Relaxed structures: CdGeAs2

In CdGeAs2, one Ge atom in 8 was replaced by V, Fe or Pb. All runs used one cell of 32 atoms, in which the atoms and the lattice relaxed.

V substituting for Ge in CdGeAs2 (I-42d), 1 in 8, spin-polarized, relaxed in r2SCAN (VASP):
{"group": "I-4", "cell": {"a": 8.451, "c": 22.616}, "sites": [["As", "8g", 0.0103, 0.2384, 0.4385], ["As", "8g", 0.0108, 0.7362, 0.188], ["As", "8g", 0.0143, 0.2339, 0.9365], ["As", "8g", 0.0261, 0.7292, 0.6882], ["Cd", "4e", 0, 0, 0.252], ["Cd", "4f", 0, 0.5, 0.5025], ["Cd", "8g", 0.2426, 0.2495, 0.627], ["Ge", "2a", 0, 0, 0], ["Ge", "2b", 0, 0, 0.5], ["Ge", "2c", 0, 0.5, 0.25], ["Ge", "8g", 0.2448, 0.7459, 0.1239], ["V", "2d", 0, 0.5, 0.75]]}

V substituting for Ge in CdGeAs2 (I-42d), 1 in 8, spin-polarized, relaxed in PBEsol (VASP):
{"group": "I-4", "cell": {"a": 8.404, "c": 22.589}, "sites": [["As", "8g", 0.0069, 0.24, 0.4383], ["As", "8g", 0.0082, 0.7378, 0.1879], ["As", "8g", 0.0131, 0.2355, 0.9363], ["As", "8g", 0.0269, 0.7293, 0.6895], ["Cd", "4e", 0, 0, 0.2519], ["Cd", "4f", 0, 0.5, 0.5026], ["Cd", "8g", 0.2398, 0.2508, 0.6278], ["Ge", "2a", 0, 0, 0], ["Ge", "2b", 0, 0, 0.5], ["Ge", "2c", 0, 0.5, 0.25], ["Ge", "8g", 0.2441, 0.7448, 0.1239], ["V", "2d", 0, 0.5, 0.75]]}

Fe substituting for Ge in CdGeAs2 (I-42d), 1 in 8, spin-polarized, relaxed in r2SCAN (VASP):
{"group": "I-4", "cell": {"a": 8.422, "c": 22.713}, "sites": [["As", "8g", 0.0127, 0.2383, 0.4385], ["As", "8g", 0.013, 0.2342, 0.9364], ["As", "8g", 0.0134, 0.7373, 0.1882], ["As", "8g", 0.0198, 0.7278, 0.688], ["Cd", "4e", 0, 0, 0.253], ["Cd", "4f", 0, 0.5, 0.5025], ["Cd", "8g", 0.2457, 0.2474, 0.6265], ["Fe", "2d", 0, 0.5, 0.75], ["Ge", "2a", 0, 0, 0], ["Ge", "2b", 0, 0, 0.5], ["Ge", "2c", 0, 0.5, 0.25], ["Ge", "8g", 0.2479, 0.2508, 0.3755]]}

Fe substituting for Ge in CdGeAs2 (I-42d), 1 in 8, spin-polarized, relaxed in PBEsol (VASP) (doubtful):
{"group": "I-4", "cell": {"a": 8.402, "c": 22.379}, "sites": [["As", "8g", 0.0112, 0.7389, 0.1882], ["As", "8g", 0.0119, 0.237, 0.4364], ["As", "8g", 0.0124, 0.2382, 0.937], ["As", "8g", 0.0162, 0.7197, 0.6932], ["Cd", "4e", 0, 0, 0.2532], ["Cd", "4f", 0, 0.5, 0.0005], ["Cd", "8g", 0.2434, 0.2504, 0.627], ["Fe", "2d", 0, 0.5, 0.75], ["Ge", "2a", 0, 0, 0], ["Ge", "2b", 0, 0, 0.5], ["Ge", "2c", 0, 0.5, 0.25], ["Ge", "8g", 0.2472, 0.7491, 0.6266]]}

Pb substituting for Ge in CdGeAs2 (I-42d), 1 in 8, relaxed in r2SCAN (VASP):
{"group": "I-4", "cell": {"a": 8.516, "c": 22.844}, "sites": [["As", "8g", 0.013, 0.241, 0.4412], ["As", "8g", 0.0141, 0.7349, 0.1875], ["As", "8g", 0.0158, 0.7541, 0.6806], ["As", "8g", 0.0161, 0.2318, 0.9363], ["Cd", "4e", 0, 0, 0.2494], ["Cd", "4f", 0, 0.5, 0.5055], ["Cd", "8g", 0.2455, 0.2533, 0.1228], ["Ge", "2a", 0, 0, 0], ["Ge", "2b", 0, 0, 0.5], ["Ge", "2c", 0, 0.5, 0.25], ["Ge", "8g", 0.2434, 0.2551, 0.3772], ["Pb", "2d", 0, 0.5, 0.75]]}

Pb substituting for Ge in CdGeAs2 (I-42d), 1 in 8, relaxed in PBEsol (VASP):
{"group": "I-4", "cell": {"a": 8.47, "c": 22.833}, "sites": [["As", "8g", 0.0115, 0.2425, 0.4411], ["As", "8g", 0.0127, 0.7364, 0.1875], ["As", "8g", 0.0139, 0.7555, 0.6808], ["As", "8g", 0.0145, 0.2334, 0.9363], ["Cd", "4e", 0, 0, 0.2492], ["Cd", "4f", 0, 0.5, 0.5054], ["Cd", "8g", 0.2453, 0.2533, 0.1229], ["Ge", "2a", 0, 0, 0], ["Ge", "2b", 0, 0, 0.5], ["Ge", "2c", 0, 0.5, 0.25], ["Ge", "8g", 0.2435, 0.2549, 0.3771], ["Pb", "2d", 0, 0.5, 0.75]]}
